Crystal record: Zn2SnSiSb4 (I-4)

Zn2SnSiSb4 was derived from Zn2SnSiAs4 (I-4) by replacing As by Sb.

Method
The geometry is from r2SCAN (VASP, 450 eV cutoff) under symmetry constraints. Single-point runs followed with the hybrid HSE06 (VASP). Values from PBEsol (VASP) follow a separate relaxation.

Computing times, on virtual CPUs of a shared Intel Xeon server
Method | k-points | One run
r2SCAN (VASP) | 9×9×9 | 5.7 min on 16 CPUs
PBEsol (VASP) | 9×9×9 | 4.1 min on 2 CPUs
SCAN0 (VASP) | 3×3×3 | 2.8 min on 16 CPUs
HSE06 (VASP) | 8×8×8 | 2.3 h on 16 CPUs
One run is the wall time to compute the 8-atom cell from scratch, at fixed geometry with those k-points, plus any analysis of its bands, orbitals and charges, which differs between methods. HSE06 (VASP) takes its exact exchange from every second k-point along each axis. Semilocal runs correct the energies, forces and stresses of SCAN0 (VASP) for a coarse k-mesh, and a single run's time leaves them out.

Spin-orbit coupling is left out of the properties listed below, though the crystal holds Sb.

Properties
Method | Band gap (eV) | Formation energy (eV/atom) | Volume per atom (Å³) | Harmonic-mean hole mass (m_e)
r2SCAN | 0.55 | −0.057 | 29.52 | 0.08
HSE06 | 0.86 | n/a | n/a | n/a
PBEsol | 0.19 | 0.026 | 29.07 | n/a

In r2SCAN the gap is direct; the valence edge is mainly Sb p; the conduction edge is mainly Sb s and Zn s. SCAN0 typically makes a semiconductor's gap 0.7 eV too wide. The hybrid SCAN0 in the program VASP disagrees on the band gap, giving 1.52 eV.

Stability
At 0 K, the machine-learned potential PET-OMAD-S finds no imaginary vibration in a supercell of 64 atoms.

Structure
data_Zn2SnSiSb4
_symmetry_space_group_name_H-M 'I-4'
_symmetry_Int_Tables_number 82
_cell_length_a 6.19
_cell_length_b 6.19
_cell_length_c 12.327
_cell_angle_alpha 90
_cell_angle_beta 90
_cell_angle_gamma 90
loop_
_atom_site_label
_atom_site_fract_x
_atom_site_fract_y
_atom_site_fract_z
Si1 0 0.5 0.25
Zn1 0 0 0
Zn2 0.5 0 0.25
Sb1 0.2329 0.2396 0.1313
Sn1 0 0 0.5

Zn has 4 Sb at 2.63 to 2.66 Å; Si has 4 Sb at 2.61 Å; Sn has 4 Sb at 2.82 Å.